Relaxed structures: Hf

In pure Hf, every Hf atom was replaced by Ti or Zr. Each began in the structure of Hf, and the atoms and the lattice relaxed within its symmetry.

Hf (Fm-3m), relaxed in PBEsol (VASP):
{"group": "Fm-3m", "cell": {"a": 4.413}, "sites": [["Hf", "4a", 0, 0, 0]]}

Zr (Fm-3m), relaxed in LAK (VASP):
{"group": "Fm-3m", "cell": {"a": 4.633}, "sites": [["Zr", "4a", 0, 0, 0]]}
